Relaxed structures: Mg2Cr3GaS8

One point defect at a time was put into Mg2Cr3GaS8: Mg vacancy; Cr-on-Mg antisite; Mg-on-Cr antisite. The perfect cell has 28 atoms. Its lattice was held, and the atoms relaxed.

Mg2Cr3GaS8 (R-3m), spin-polarized, not the ground state, relaxed in r2SCAN:
{"group": "R-3m", "cell": {"a": 7.217, "c": 17.692}, "sites": [["Cr", "9d", 0, 0.5, 0.5], ["Ga", "3a", 0, 0, 0], ["Mg", "6c", 0, 0, 0.3756], ["S", "6c", 0, 0, 0.2378], ["S", "18h", 0.0312, 0.5156, 0.7554]]}

Mg2Cr3GaS8 (R-3m), spin-polarized, not the ground state, relaxed in PBEsol:
{"group": "R-3m", "cell": {"a": 7.148, "c": 17.567}, "sites": [["Cr", "9d", 0, 0.5, 0.5], ["Ga", "3a", 0, 0, 0], ["Mg", "6c", 0, 0, 0.3755], ["S", "6c", 0, 0, 0.2366], ["S", "18h", 0.0326, 0.5163, 0.7568]]}

A neutral Mg vacancy in Mg2Cr3GaS8 (R-3m), 28-atom cell, spin-polarized, not the ground state, relaxed in r2SCAN:
27
Lattice="3.6086 6.2503 0 3.6086 -6.2503 0 0 -4.1668 -11.7945" pbc="T T T"
Mg 3.609 -6.25 -11.019
S 3.609 -8.532 -10.227
S 1.633 -5.109 -10.227
S 5.584 -5.109 -10.227
S 3.609 -2.083 -10.109
Cr 1.783 -3.137 -8.833
Cr 5.434 -3.137 -8.833
Cr 3.609 0.024 -8.833
S 3.609 2.083 -7.622
S 3.609 -3.982 -7.477
S 1.964 -1.134 -7.477
S 5.253 -1.134 -7.477
Mg 3.609 -6.25 -6.6
Ga 3.609 -2.083 -5.985
S 2.024 -2.998 -4.306
S 5.193 -2.998 -4.306
S 3.609 -0.253 -4.306
S 3.609 -6.25 -4.184
Cr 3.609 -4.138 -2.96
Cr 1.829 -1.056 -2.96
Cr 5.388 -1.056 -2.96
S 3.609 -2.083 -1.661
S 1.636 0.945 -1.578
S 5.581 0.945 -1.578
S 3.609 4.361 -1.578
Mg 3.609 2.083 -0.749
Ga 3.609 -6.25 -0.007

A neutral Mg vacancy in Mg2Cr3GaS8 (R-3m), 28-atom cell, spin-polarized, not the ground state, relaxed in PBEsol:
27
Lattice="3.574 6.1903 0 3.574 -6.1903 0 0 -4.1269 -11.7115" pbc="T T T"
Mg 3.574 -6.19 -10.961
S 3.574 -8.456 -10.121
S 1.612 -5.057 -10.121
S 5.536 -5.057 -10.121
S 3.574 -2.063 -10.025
Cr 1.775 -3.102 -8.753
Cr 5.373 -3.102 -8.753
Cr 3.574 0.014 -8.753
S 3.574 2.063 -7.609
S 3.574 -3.92 -7.43
S 1.966 -1.135 -7.43
S 5.182 -1.135 -7.43
Mg 3.574 -6.19 -6.581
Ga 3.574 -2.063 -5.812
S 3.574 -6.19 -4.153
S 1.95 -3.001 -4.245
S 5.198 -3.001 -4.245
S 3.574 -0.189 -4.245
Cr 3.574 -4.092 -2.975
Cr 1.817 -1.049 -2.975
Cr 5.331 -1.049 -2.975
S 3.574 -2.063 -1.694
S 1.607 0.928 -1.601
S 5.541 0.928 -1.601
S 3.574 4.335 -1.601
Mg 3.574 2.063 -0.768
Ga 3.574 -6.19 -0.015

A neutral Cr-on-Mg antisite in Mg2Cr3GaS8 (R-3m), 28-atom cell, spin-polarized, not the ground state, relaxed in r2SCAN:
28
Lattice="3.6086 6.2503 0 3.6086 -6.2503 0 0 -4.1668 -11.7945" pbc="T T T"
Ga 0 -4.167 -11.792
Mg 3.609 -6.25 -11.051
S 3.609 -8.529 -10.219
S 1.635 -5.111 -10.219
S 5.582 -5.111 -10.219
S 3.609 -2.083 -10.105
Cr 1.801 -3.127 -8.844
Cr 5.416 -3.127 -8.844
Cr 3.609 0.003 -8.844
S 3.609 -3.977 -7.469
S 1.969 -1.137 -7.469
S 5.248 -1.137 -7.469
S 3.609 2.083 -7.545
Mg 3.609 -6.25 -6.63
Ga 3.609 -2.083 -5.937
Cr 3.609 2.083 -5.146
S 1.94 -3.047 -4.338
S 5.277 -3.047 -4.338
S 3.609 -0.157 -4.338
S 3.609 -6.25 -4.202
Cr 3.609 -4.17 -2.95
Cr 1.802 -1.04 -2.95
Cr 5.415 -1.04 -2.95
S 3.609 -2.083 -1.704
S 1.634 0.943 -1.565
S 5.583 0.943 -1.565
S 3.609 4.363 -1.565
Mg 3.609 2.083 -0.752

A neutral Cr-on-Mg antisite in Mg2Cr3GaS8 (R-3m), 28-atom cell, spin-polarized, not the ground state, relaxed in PBEsol:
28
Lattice="3.574 6.1903 0 3.574 -6.1903 0 0 -4.1269 -11.7115" pbc="T T T"
Ga 3.574 2.063 -11.707
Mg 3.574 -6.19 -10.979
S 3.574 -8.456 -10.112
S 1.611 -5.057 -10.112
S 5.537 -5.057 -10.112
S 3.574 -2.063 -10.007
Cr 1.784 -3.097 -8.77
Cr 5.364 -3.097 -8.77
Cr 3.574 0.003 -8.77
S 3.574 2.063 -7.467
S 3.574 -3.931 -7.438
S 1.957 -1.13 -7.438
S 5.191 -1.13 -7.438
Mg 3.574 -6.19 -6.585
Ga 3.574 -2.063 -5.885
Cr 3.574 2.063 -5.121
S 1.903 -3.028 -4.298
S 5.245 -3.028 -4.298
S 3.574 -0.134 -4.298
S 3.574 -6.19 -4.157
Cr 3.574 -4.132 -2.943
Cr 1.783 -1.029 -2.943
Cr 5.365 -1.029 -2.943
S 3.574 -2.063 -1.728
S 1.61 0.93 -1.584
S 5.538 0.93 -1.584
S 3.574 4.331 -1.584
Mg 3.574 2.063 -0.747

A neutral Mg-on-Cr antisite in Mg2Cr3GaS8 (R-3m), 28-atom cell, spin-polarized, not the ground state, relaxed in r2SCAN:
{"group": "C2/m", "cell": {"a": 12.501, "b": 7.217, "c": 12.509, "beta": 109.46}, "sites": [["Cr", "2a", 0, 0, 0], ["Cr", "4e", 0.25, 0.25, 0], ["Cr", "4f", 0.25, 0.25, 0.5], ["Ga", "4i", 0.2487, 0.5, 0.7491], ["Mg", "2d", 0, 0.5, 0.5], ["Mg", "4i", 0.064, 0.5, 0.1854], ["Mg", "4i", 0.0651, 0, 0.689], ["S", "4i", 0.1313, 0, 0.8943], ["S", "4i", 0.1387, 0.5, 0.3895], ["S", "4i", 0.1418, 0, 0.384], ["S", "4i", 0.1426, 0.5, 0.8834], ["S", "8j", 0.1296, 0.2253, 0.1154], ["S", "8j", 0.1374, 0.2667, 0.6225]]}

A neutral Mg-on-Cr antisite in Mg2Cr3GaS8 (R-3m), 28-atom cell, spin-polarized, not the ground state, relaxed in PBEsol:
{"group": "C2/m", "cell": {"a": 12.381, "b": 7.148, "c": 12.417, "beta": 109.41}, "sites": [["Cr", "2d", 0, 0.5, 0.5], ["Cr", "4e", 0.25, 0.25, 0], ["Cr", "4f", 0.25, 0.25, 0.5], ["Ga", "4i", 0.2493, 0, 0.2488], ["Mg", "2a", 0, 0, 0], ["Mg", "4i", 0.0641, 0, 0.6859], ["Mg", "4i", 0.0647, 0.5, 0.1888], ["S", "4i", 0.1321, 0.5, 0.3962], ["S", "4i", 0.1405, 0, 0.8913], ["S", "4i", 0.1427, 0.5, 0.8864], ["S", "4i", 0.1442, 0, 0.3854], ["S", "8j", 0.1292, 0.2756, 0.6132], ["S", "8j", 0.1392, 0.2343, 0.1213]]}
